Crystal record: CuGa4 (Im-3m)

This crystal was derived from MnGa4 (Im-3m) by replacing Mn by Cu.

The geometry is from PBEsol (VASP, 500 eV cutoff) under symmetry constraints. Values from the machine-learned potential PET-OMat-S follow a separate relaxation.

Computing times, on virtual CPUs of a shared server
Method | k-points | One run
PBEsol (VASP) | 6×6×6 | not given
r2SCAN (GPAW) | 6×6×6 | 92 s on 4 CPUs
PET-OMat-S | n/a | under 1 s on 1 CPU
One run is the wall time to compute the 10-atom cell from scratch, at fixed geometry with those k-points, plus any analysis of its bands, orbitals and charges, which differs between methods.

A machine-learned potential finds that this structure, once disturbed, distorts and gains at least 62 meV per atom. The density of states is a broadened average over interpolated bands, and can be 20% or more from the value at the Fermi level itself.

data_CuGa4
_symmetry_space_group_name_H-M 'Im-3m'
_symmetry_Int_Tables_number 229
_cell_length_a 5.616
_cell_length_b 5.616
_cell_length_c 5.616
_cell_angle_alpha 90
_cell_angle_beta 90
_cell_angle_gamma 90
loop_
_atom_site_label
_atom_site_fract_x
_atom_site_fract_y
_atom_site_fract_z
Cu1 0 0 0
Ga1 0.25 0.25 0.25

Formation energy (eV/atom): PBEsol gives 0.063, PET-OMat-S gives 0.074
Volume per atom (Å³): PBEsol gives 17.71, PET-OMat-S gives 18.88
Bulk modulus (GPa): PET-OMat-S gives 60
Density of states within 0.4 eV of E_F (states/eV per atom): PBEsol gives 0.39

It has no band gap in PBEsol.

At 0 K, PBEsol finds it unstable, with imaginary vibration at the zone centre (down to 43i cm⁻¹). In PBEsol it is unstable against its elements.